Relaxed structures: NbFeB4

In NbFeB4, one Fe atom in 4 was replaced by Cr, Ni or Ru. All runs used one cell of 24 atoms, in which the atoms and the lattice relaxed.

NbFeB4 (P6/mmm), relaxed in PBEsol (our DFT code):
{"group": "P6/mmm", "cell": {"a": 3.09, "c": 5.787}, "sites": [["B", "4h", "1/3", "2/3", 0.281], ["Fe", "1b", 0, 0, 0.5], ["Nb", "1a", 0, 0, 0]]}

NbFeB4 (P6/mmm), relaxed in AM05 (Quantum ESPRESSO):
{"group": "P6/mmm", "cell": {"a": 3.087, "c": 5.753}, "sites": [["B", "4h", "1/3", "2/3", 0.2819], ["Fe", "1b", 0, 0, 0.5], ["Nb", "1a", 0, 0, 0]]}

Cr substituting for Fe in NbFeB4 (P6/mmm), 1 in 4, spin-polarized, relaxed in PBEsol (our DFT code):
{"group": "Cmm2", "cell": {"a": 6.141, "b": 10.635, "c": 5.96}, "sites": [["B", "4e", 0, 0.1672, 0.273], ["B", "4e", 0, 0.1674, 0.7255], ["B", "4e", 0, 0.3326, 0.7235], ["B", "4e", 0, 0.3341, 0.2764], ["B", "8f", 0.2485, 0.4169, 0.2736], ["B", "8f", 0.2496, 0.4158, 0.7262], ["Cr", "2a", 0, 0, 0.4998], ["Fe", "2b", 0, 0.5, 0.521], ["Fe", "4c", 0.25, 0.25, 0.4853], ["Nb", "2a", 0, 0, 0.9999], ["Nb", "2b", 0, 0.5, 0.9999], ["Nb", "4c", 0.25, 0.25, 0.0003]]}

Ni substituting for Fe in NbFeB4 (P6/mmm), 1 in 4, relaxed in PBEsol (our DFT code):
{"group": "P6/mmm", "cell": {"a": 6.176, "c": 5.829}, "sites": [["B", "4h", "1/3", "2/3", 0.2788], ["B", "12o", 0.1681, 0.3361, 0.278], ["Fe", "3g", 0, 0.5, 0.5], ["Nb", "1a", 0, 0, 0], ["Nb", "3f", 0, 0.5, 0], ["Ni", "1b", 0, 0, 0.5]]}

Ni substituting for Fe in NbFeB4 (P6/mmm), 1 in 4, relaxed in r2SCAN (our DFT code):
{"group": "P6/mmm", "cell": {"a": 6.167, "c": 5.926}, "sites": [["B", "4h", "1/3", "2/3", 0.2773], ["B", "12o", 0.1681, 0.3361, 0.2766], ["Fe", "3g", 0, 0.5, 0.5], ["Nb", "1a", 0, 0, 0], ["Nb", "3f", 0, 0.5, 0], ["Ni", "1b", 0, 0, 0.5]]}

Ru substituting for Fe in NbFeB4 (P6/mmm), 1 in 4, relaxed in PBEsol (our DFT code):
{"group": "P6mm", "cell": {"a": 6.185, "c": 5.973}, "sites": [["B", "2b", "1/3", "2/3", 0.2798], ["B", "2b", "1/3", "2/3", 0.7248], ["B", "6e", 0.1673, 0.3346, 0.274], ["B", "6e", 0.17, 0.3399, 0.732], ["Fe", "3c", 0, 0.5, 0.4732], ["Nb", "1a", 0, 0, 0.0031], ["Nb", "3c", 0, 0.5, 0.0041], ["Ru", "1a", 0, 0, 0.5287]]}

Ru substituting for Fe in NbFeB4 (P6/mmm), 1 in 4, relaxed in AM05 (Quantum ESPRESSO):
{"group": "P6mm", "cell": {"a": 6.182, "c": 5.931}, "sites": [["B", "2b", "1/3", "2/3", 0.2766], ["B", "2b", "1/3", "2/3", 0.7194], ["B", "6e", 0.1675, 0.3349, 0.7252], ["B", "6e", 0.17, 0.3399, 0.2692], ["Fe", "3c", 0, 0.5, 0.5244], ["Nb", "1a", 0, 0, 0.9973], ["Nb", "3c", 0, 0.5, 0.9962], ["Ru", "1a", 0, 0, 0.4735]]}

Ru substituting for Fe in NbFeB4 (P6/mmm), 1 in 4, relaxed in r2SCAN (our DFT code):
{"group": "P6mm", "cell": {"a": 6.174, "c": 6.119}, "sites": [["B", "2b", "1/3", "2/3", 0.2775], ["B", "2b", "1/3", "2/3", 0.7287], ["B", "6e", 0.1669, 0.3339, 0.2732], ["B", "6e", 0.1699, 0.3399, 0.736], ["Fe", "3c", 0, 0.5, 0.4621], ["Nb", "1a", 0, 0, 0.0045], ["Nb", "3c", 0, 0.5, 0.006], ["Ru", "1a", 0, 0, 0.5329]]}
